Computed properties of CaIrZn2 (Cmcm)

This crystal was built from CaRhZn2 (Cmcm) by replacing Rh by Ir.

r2SCAN: meta-GGA DFT (our DFT code), gave the structure
HSE06: hybrid DFT (our DFT code), relaxed for itself
PBEsol: plane-wave DFT (our DFT code), relaxed for itself
r2SCAN+SOC: meta-GGA DFT (our DFT code), relaxed for itself

Computing times, on virtual CPUs of a shared AMD EPYC server
Method | k-points | One run
r2SCAN (our DFT code) | 10×10×6 | 2 min on 1 CPU
r2SCAN (VASP) | 10×10×6 | not given
PBEsol (our DFT code) | 10×10×6 | 84 s on 1 CPU
r2SCAN+SOC (our DFT code) | 10×10×6 | 1.8 min on 4 CPUs
HSE06 (our DFT code) | 8×8×5 | 51 s on 8 CPUs
HSEsol+SOC (our DFT code) | 8×8×5 | 6 min on 16 CPUs
One run is the wall time to compute the 8-atom cell from scratch, at fixed geometry with those k-points, plus any analysis of its bands, orbitals and charges, which differs between methods.

HSE06 tends to make a metal's bands too wide and its moments too large, so a GGA is often nearer to measurement. The density of states is a broadened average over interpolated bands, and can be 20% or more from the value at the Fermi level itself.

The crystal is orthorhombic (Cmcm). Its primitive cell in extended XYZ format, in Å:
8
Lattice="2.0857 -5.1243 0 2.0857 5.1243 0 0 0 7.0871" pbc="T T T"
Ca 2.086 -4.457 1.772
Ca 2.086 4.457 5.315
Zn 2.086 -1.601 0.428
Zn 2.086 1.601 6.659
Zn 2.086 1.601 3.972
Zn 2.086 -1.601 3.115
Ir 2.086 2.885 1.772
Ir 2.086 -2.885 5.315

Property | Method and value
Formation energy (eV/atom) | r2SCAN gives −0.386, HSE06 gives −0.356, PBEsol gives −0.306, r2SCAN+SOC gives −0.369
Volume per atom (Å³) | r2SCAN gives 18.94, HSE06 gives 19.70, PBEsol gives 18.14, r2SCAN+SOC gives 19.07
Bulk modulus (GPa) | PBEsol gives 52
Density of states within 0.4 eV of E_F (states/eV per atom) | r2SCAN gives 0.41, HSE06 gives 0.36, PBEsol gives 0.42, r2SCAN+SOC gives 0.45
Shear modulus (GPa) | PBEsol gives 24
Debye temperature from elasticity (K) | PBEsol gives 215

It has no band gap in r2SCAN. It has none in HSE06 or HSEsol+SOC either.

At 0 K, PBEsol finds no imaginary vibration at the zone centre.